Computed properties of Zr4ZnInC2 (P-6m2)

The starting structure is a calculated one from the Open Quantum Materials Database.

How was it computed?
Our DFT code relaxed the cell in r2SCAN, with our DFT code's soft PAW datasets, plane waves to 500 eV, Gaussian smearing of 0.1 eV. That geometry also served for the hybrid HSE06 (our DFT code). A copy was also relaxed with PBEsol (our DFT code) and the machine-learned potential PET-OMat-S.

Computing times, on virtual CPUs of a shared Intel Xeon server
Method | k-points | One run
r2SCAN (our DFT code) | 13×13×3 | 1.8 min on 1 CPU
r2SCAN (VASP) | 13×13×3 | not given
PBEsol (our DFT code) | 13×13×3 | 77 s on 1 CPU
r2SCAN+D3(BJ) (our DFT code) | 13×13×3 | 71 s on 1 CPU
HSE06 (our DFT code) | 12×12×3 | 66 s on 8 CPUs
PET-OMat-S | n/a | under 1 s on 1 CPU
One run is the wall time to compute the 8-atom cell from scratch, at fixed geometry with those k-points, plus any analysis of its bands, orbitals and charges, which differs between methods.

The formation energy's elemental references include diamond-cubic C. HSE06 tends to make a metal's bands too wide and its moments too large, so a GGA is often nearer to measurement. The density of states is a broadened average over interpolated bands, and can be 20% or more from the value at the Fermi level itself.

Where are the atoms?
data_Zr4ZnInC2
_symmetry_space_group_name_H-M 'P-6m2'
_symmetry_Int_Tables_number 187
_cell_length_a 3.339
_cell_length_b 3.339
_cell_length_c 14.707
_cell_angle_alpha 90
_cell_angle_beta 90
_cell_angle_gamma 120
loop_
_atom_site_label
_atom_site_fract_x
_atom_site_fract_y
_atom_site_fract_z
C1 0.3333 0.6667 0.2437
Zn1 0.6667 0.3333 0
Zr1 0.6667 0.3333 0.3281
Zr2 0 0 0.157
In1 0 0 0.5

What is known of its stability?
At 0 K, PBEsol finds no imaginary vibration at the zone centre.

What does the calculation predict?
Property | r2SCAN | HSE06 | PBEsol | PET-OMat-S
Formation energy (eV/atom) | −0.735 | n/a | −0.664 | −0.663
Volume per atom (Å³) | 17.75 | n/a | 17.26 | 17.85
Bulk modulus (GPa) | n/a | n/a | 122 | 105
Density of states at E_F (states/eV per atom) | 0.61 | 0.48 | 0.67 | n/a
Highest phonon at Γ (cm⁻¹) | n/a | n/a | 575 | 553

It has no band gap in r2SCAN, and the states at the Fermi level are mainly Zr d. It has none in HSE06 either.